Relaxed structures: VWO5

Hydrostatic pressure was applied to VWO5. The atoms and the lattice relaxed at each pressure.

VWO5 (I4mm), at 2.5 GPa, relaxed in r2SCAN (VASP):
{"group": "I4mm", "cell": {"a": 5.084, "c": 8.809}, "sites": [["O", "2a", 0, 0, 0.9968], ["O", "8c", 0.2475, 0.2475, 0.7515], ["V", "2a", 0, 0, 0.795], ["W", "2a", 0, 0, 0.202]]}

VWO5 (I4mm), at 2.5 GPa, relaxed in PBEsol (VASP):
{"group": "I4mm", "cell": {"a": 5.076, "c": 8.803}, "sites": [["O", "2a", 0, 0, 0.9965], ["O", "8c", 0.2471, 0.2471, 0.7515], ["V", "2a", 0, 0, 0.7955], ["W", "2a", 0, 0, 0.202]]}

VWO5 (I4mm), at 2.5 GPa, relaxed in PBE (SIESTA):
{"group": "I4mm", "cell": {"a": 5.126, "c": 8.834}, "sites": [["O", "2a", 0, 0, 0.997], ["O", "8c", 0.2475, 0.2475, 0.7514], ["V", "2a", 0, 0, 0.7945], ["W", "2a", 0, 0, 0.2028]]}

VWO5 (I4mm), at 5 GPa, relaxed in r2SCAN (VASP):
{"group": "I4mm", "cell": {"a": 5.075, "c": 8.688}, "sites": [["O", "2a", 0, 0, 0.9965], ["O", "8c", 0.2473, 0.2473, 0.7517], ["V", "2a", 0, 0, 0.7935], ["W", "2a", 0, 0, 0.2034]]}

VWO5 (I4mm), at 5 GPa, relaxed in PBEsol (VASP):
{"group": "I4mm", "cell": {"a": 5.068, "c": 8.679}, "sites": [["O", "2a", 0, 0, 0.9962], ["O", "8c", 0.2469, 0.2469, 0.7516], ["V", "2a", 0, 0, 0.7938], ["W", "2a", 0, 0, 0.2035]]}

VWO5 (I4mm), at 5 GPa, relaxed in PBE (SIESTA):
{"group": "I4mm", "cell": {"a": 5.117, "c": 8.704}, "sites": [["O", "2a", 0, 0, 0.9966], ["O", "8c", 0.2472, 0.2472, 0.7515], ["V", "2a", 0, 0, 0.7929], ["W", "2a", 0, 0, 0.2044]]}

VWO5 (I4mm), at 7.5 GPa, relaxed in r2SCAN (VASP):
{"group": "I4mm", "cell": {"a": 5.069, "c": 8.564}, "sites": [["O", "2a", 0, 0, 0.9961], ["O", "8c", 0.2471, 0.2471, 0.7518], ["V", "2a", 0, 0, 0.7918], ["W", "2a", 0, 0, 0.2051]]}

VWO5 (I4mm), at 7.5 GPa, relaxed in PBEsol (VASP):
{"group": "I4mm", "cell": {"a": 5.063, "c": 8.548}, "sites": [["O", "2a", 0, 0, 0.9959], ["O", "8c", 0.2467, 0.2467, 0.7517], ["V", "2a", 0, 0, 0.7919], ["W", "2a", 0, 0, 0.2053]]}

VWO5 (I4mm), at 7.5 GPa, relaxed in PBE (SIESTA):
{"group": "I4mm", "cell": {"a": 5.11, "c": 8.571}, "sites": [["O", "2a", 0, 0, 0.9963], ["O", "8c", 0.247, 0.247, 0.7516], ["V", "2a", 0, 0, 0.791], ["W", "2a", 0, 0, 0.2062]]}
